Crystal record: SrCuAsO4 (I-4)

This crystal was derived from SrCuAsS4 (I-4) by replacing S by O.

How was it computed?
Structure relaxed by PBEsol in our DFT code. Also run on that structure: the hybrid HSE06 (VASP). Relaxed separately: the machine-learned potential MACE-MPA-0 and r2SCAN (VASP).

Computing times, on virtual CPUs of a shared AMD EPYC server
Method | k-points | One run
PBEsol (our DFT code) | 7×7×7 | 42 s on 1 CPU
r2SCAN (VASP) | 7×7×7 | not given
TM (VASP) | 7×7×7 | not given
HSE06 (VASP) | 6×6×6 | not given
MACE-MPA-0 | n/a | under 1 s on 1 CPU
One run is the wall time to compute the 7-atom cell from scratch, at fixed geometry with those k-points, plus any analysis of its bands, orbitals and charges, which differs between methods. HSE06 (VASP) takes its exact exchange from every second k-point along each axis.

A machine-learned potential finds that this structure, once disturbed, distorts and gains at least 47 meV per atom.

Where are the atoms?
data_SrCuAsO4
_symmetry_space_group_name_H-M 'I-4'
_symmetry_Int_Tables_number 82
_cell_length_a 5.72
_cell_length_b 5.72
_cell_length_c 6.791
_cell_angle_alpha 90
_cell_angle_beta 90
_cell_angle_gamma 90
loop_
_atom_site_label
_atom_site_fract_x
_atom_site_fract_y
_atom_site_fract_z
O1 0.2927 0.1495 0.382
Cu1 0 0 0.5
As1 0.5 0 0.25
Sr1 0 0 0

Sr has 4 O at 2.46 Å; Cu has 4 O at 2.04 Å; As has 4 O at 1.71 Å.

What is known of its stability?
At 0 K, PBEsol finds it unstable, with imaginary vibration at the zone centre (down to 96i cm⁻¹).

What does the calculation predict?
Property | PBEsol | HSE06 | MACE-MPA-0 | r2SCAN
Band gap (eV) | 0.16 | 1.93 | n/a | 0.44
Formation energy (eV/atom) | −1.592 | n/a | −1.709 | −1.743
Volume per atom (Å³) | 15.87 | n/a | 17.46 | 16.14
Harmonic-mean electron mass (m_e) | n/a | n/a | n/a | 0.435
Highest TO phonon at Γ (cm⁻¹) | 746 | n/a | 717 | n/a

The PBEsol gap is so narrow that the bands may be crossed or inverted.